Orthorhombic Ta3W2Co from first principles

Ta3W2Co was modelled from Ta3W2Mo (Cmmm) by replacing Mo by Co.

PBEsol: plane-wave DFT (GPAW), gave the structure
PET-OMat-S: machine-learned potential, relaxed for itself
r2SCAN: meta-GGA DFT (VASP), at the PBEsol geometry

Computing times, on virtual CPUs of a shared Intel Xeon server
Method | k-points | One run
PBEsol (GPAW) | 7×7×5 | 8.6 min on 8 CPUs
r2SCAN (VASP) | 7×7×5 | not given
PET-OMat-S | n/a | under 1 s on 1 CPU
One run is the wall time to compute the 12-atom cell from scratch, at fixed geometry with those k-points, plus any analysis of its bands, orbitals and charges, which differs between methods.

The density of states is a broadened average over interpolated bands, and can be 20% or more from the value at the Fermi level itself. The spins were started parallel, and another order may lie lower.

The crystal is orthorhombic (Cmmm). Its primitive cell in POSCAR format:
Ta3W2Co
1.0
6.7389 0 2.2468
-6.7389 0 2.2468
0 -6.2601 0
Co Ta W
2 6 4
Direct
0.8354 0.1646 0.5
0.1646 0.8354 0.5
0 0 0.2521
0 0 0.7479
0.6685 0.3315 0.2552
0.3315 0.6685 0.7448
0.3315 0.6685 0.2552
0.6685 0.3315 0.7448
0.5 0.5 0
0.5 0.5 0.5
0.8328 0.1672 0
0.1672 0.8328 0

At 0 K, PET-OMat-S finds no imaginary vibration in a supercell of 24 atoms.

Property | PBEsol | PET-OMat-S | r2SCAN
Formation energy (eV/atom) | −0.076 | −0.086 | n/a
Spin moment per atom (μB) | 0.13 | n/a | 0.21
Volume per atom (Å³) | 15.80 | 16.29 | n/a
Bulk modulus (GPa) | n/a | 222 | n/a
Density of states within 0.4 eV of E_F (states/eV per atom) | 0.78 | n/a | 0.64

It has no band gap in PBEsol, and the states at the Fermi level are mainly Co d, Ta d and W d.